Relaxed structures: CoSi2

In CoSi2, one Co atom in 8 was replaced by Ni or Pd. All runs used one cell of 24 atoms, in which the atoms and the lattice relaxed.

Pd substituting for Co in CoSi2 (Fm-3m), 1 in 8, relaxed in PBE (VASP):
{"group": "Fm-3m", "cell": {"a": 10.813}, "sites": [["Co", "4b", 0, 0, 0.5], ["Co", "24d", 0, 0.25, 0.25], ["Pd", "4a", 0, 0, 0], ["Si", "32f", 0.1241, 0.1241, 0.3759], ["Si", "32f", 0.1317, 0.1317, 0.1317]]}
